Relaxed structures: PbCdTe2

Hydrostatic pressure was applied to PbCdTe2. The atoms and the lattice relaxed at each pressure.

PbCdTe2 (P3m1), unstable to distortion according to a learned potential, relaxed in LDA (GPAW):
{"group": "P3m1", "cell": {"a": 4.502, "c": 8.58}, "sites": [["Cd", "1a", 0, 0, 0.5058], ["Pb", "1c", "2/3", "1/3", 0.0125], ["Te", "1a", 0, 0, 0.8344], ["Te", "1c", "2/3", "1/3", 0.4013]]}

PbCdTe2 (P3m1), at 0.5 GPa, relaxed in LDA (GPAW):
{"group": "P3m1", "cell": {"a": 4.475, "c": 8.557}, "sites": [["Cd", "1a", 0, 0, 0.5062], ["Pb", "1c", "2/3", "1/3", 0.0135], ["Te", "1a", 0, 0, 0.834], ["Te", "1c", "2/3", "1/3", 0.4003]]}

PbCdTe2 (P3m1), at 1 GPa, relaxed in LDA (GPAW):
{"group": "P3m1", "cell": {"a": 4.449, "c": 8.539}, "sites": [["Cd", "1a", 0, 0, 0.5067], ["Pb", "1c", "2/3", "1/3", 0.0145], ["Te", "1a", 0, 0, 0.8336], ["Te", "1c", "2/3", "1/3", 0.3992]]}

PbCdTe2 (P3m1), at 1.5 GPa, relaxed in LDA (GPAW):
{"group": "P3m1", "cell": {"a": 4.423, "c": 8.525}, "sites": [["Cd", "1a", 0, 0, 0.5073], ["Pb", "1c", "2/3", "1/3", 0.0154], ["Te", "1a", 0, 0, 0.8331], ["Te", "1c", "2/3", "1/3", 0.3982]]}

PbCdTe2 (P3m1), at 2 GPa, relaxed in LDA (GPAW):
{"group": "P3m1", "cell": {"a": 4.397, "c": 8.515}, "sites": [["Cd", "1a", 0, 0, 0.5079], ["Pb", "1c", "2/3", "1/3", 0.0163], ["Te", "1a", 0, 0, 0.8327], ["Te", "1c", "2/3", "1/3", 0.3972]]}
